Monoclinic Ag2Cu3Al3 from first principles

The starting structure is that of AgCu3 (I4/mmm), with half of the Cu replaced by Al in one ordered arrangement.

VASP relaxed the cell in r2SCAN, with PBE PAW potentials (Al, Cu, Ag), a 500 eV cutoff, Gaussian smearing of 0.1 eV. A copy was also relaxed with the machine-learned potential PET-OMat-S.

Computing times, on virtual CPUs of a shared AMD EPYC server
Method | k-points | One run
r2SCAN (VASP) | 9×9×7 | not given
r2SCAN (GPAW) | 9×9×7 | 4.8 min on 8 CPUs
LAK (VASP) | 9×9×7 | not given
PET-OMat-S | n/a | under 1 s on 1 CPU
One run is the wall time to compute the 8-atom cell from scratch, at fixed geometry with those k-points, plus any analysis of its bands, orbitals and charges, which differs between methods.

A machine-learned potential finds that this structure, once disturbed, distorts and gains at least 27 meV per atom. The density of states is a broadened average over interpolated bands, and can be 20% or more from the value at the Fermi level itself. The k-mesh alone can make changes of about 3% in the density of states, so its trend here is hardly resolved.

The crystal is monoclinic (C2/m). Its primitive cell in POSCAR format:
Ag2Cu3Al3
1.0
4.6399 -2.2557 0.6994
4.6399 2.2557 0.6994
-2.601 0 5.052
Al Cu Ag
3 3 2
Direct
0.7468 0.7468 0.3422
0.2532 0.2532 0.6578
0.5 0.5 0.5
0.7359 0.7359 0.8728
0.2641 0.2641 0.1272
0.5 0.5 0
0.9917 0.9917 0.7494
0.0083 0.0083 0.2506

Property | Method and value
Formation energy (eV/atom) | r2SCAN gives −0.050, PET-OMat-S gives −0.065
Volume per atom (Å³) | r2SCAN gives 14.24, PET-OMat-S gives 14.66
Density of states at E_F (states/eV per atom) | r2SCAN gives 0.22

It has no band gap in r2SCAN.

At 0 K, PET-OMat-S finds it unstable, with imaginary vibration at the zone centre (down to 67i cm⁻¹).